Crystal record: FeNiHf2O6 (R3)

FeNiHf2O6 was built from FeNiTi2O6 (R3; itself made from NiTiO3 by substitution) by replacing Ti by Hf.

The geometry is from PBEsol (VASP, 520 eV cutoff) under symmetry constraints. Values from the machine-learned potential CHGNet 0.3.0 follow a separate relaxation.

Computing times, on virtual CPUs of a shared server
Method | k-points | One run
PBEsol (VASP) | 8×8×8 | 2.8 min on 8 CPUs
CHGNet 0.3.0 | n/a | under 1 s on 1 CPU
One run is the wall time to compute the 10-atom cell from scratch, at fixed geometry with those k-points, plus any analysis of its bands, orbitals and charges, which differs between methods.

PBEsol often misses the gap of magnetic compounds like this one. Bulk FeNiHf2O6 was computed with parallel spins. At its relaxed geometry under PBEsol, one antiparallel start ends about 30 meV per magnetic atom higher, and no other order was tried.

Trigonal, R3 (No. 146, hexagonal axes), with a = 5.303 Å, c = 13.791 Å
O 9b (0.3055, 0.0057, 0.2486), 9b (0.3614, 0.3289, 0.0833)
Hf 3a (0, 0, 0.1466), 3a (0, 0, 0.8544)
Fe 3a (0, 0, 0.3546)
Ni 3a (0, 0, 0.6487)

Hf has 6 O at 2.02 to 2.16 Å; Fe has 6 O at 2.06 to 2.17 Å; Ni has 6 O at 2.09 to 2.13 Å.

Method | Formation energy (eV/atom) | Spin moment per atom (μB) | Volume per atom (Å³) | Bulk modulus (GPa)
PBEsol | −2.387 | 0.60 | 11.20 | n/a
CHGNet 0.3.0 | n/a | n/a | 11.79 | 128

It has no band gap in PBEsol.

At 0 K, CHGNet 0.3.0 finds no imaginary vibration in a supercell of 80 atoms.